Zr3CoPd2Ge3 (Amm2)

Zr3CoPd2Ge3 was built from Ti3CoPd2Ge3 (Amm2; itself made from TiPdGe by substitution) by replacing Ti by Zr.

Method
The geometry is from PBE (GPAW, 650 eV cutoff) under symmetry constraints. Single-point runs followed with rSCAN (VASP). Values from the machine-learned potential MACE-MPA-0 follow a separate relaxation.

Computing times, on virtual CPUs of a shared server
Method | k-points | One run
PBE (GPAW) | 8×6×6 | 5.2 min on 8 CPUs
rSCAN (VASP) | 8×6×6 | not given
MACE-MPA-0 | n/a | under 1 s on 1 CPU
One run is the wall time to compute the 9-atom cell from scratch, at fixed geometry with those k-points, plus any analysis of its bands, orbitals and charges, which differs between methods.

The density of states is a broadened average over interpolated bands, and can be 20% or more from the value at the Fermi level itself. The spins were started parallel, and another order may lie lower.

Properties
Property | PBE | MACE-MPA-0 | rSCAN
Formation energy (eV/atom) | −0.800 | −0.810 | n/a
Spin moment per atom (μB) | 0.05 | n/a | 0.13
Volume per atom (Å³) | 16.80 | 16.74 | n/a
Bulk modulus (GPa) | n/a | 151 | n/a
Density of states at E_F (states/eV per atom) | 0.63 | n/a | 0.47

It has no band gap in PBE, and the states at the Fermi level are mainly Co d and Zr d.

Stability
At 0 K, MACE-MPA-0 finds no imaginary vibration in a supercell of 72 atoms.

Structure
data_Zr3CoPd2Ge3
_symmetry_space_group_name_H-M 'Amm2'
_symmetry_Int_Tables_number 38
_cell_length_a 3.897
_cell_length_b 11.823
_cell_length_c 6.566
_cell_angle_alpha 90
_cell_angle_beta 90
_cell_angle_gamma 90
loop_
_atom_site_label
_atom_site_fract_x
_atom_site_fract_y
_atom_site_fract_z
Zr1 0 0 0.4253
Zr2 0 0.2898 0.2978
Co1 0.5 0 0.7446
Ge1 0.5 0.3385 0.01
Ge2 0 0 0.97
Pd1 0.5 0.1248 0.1222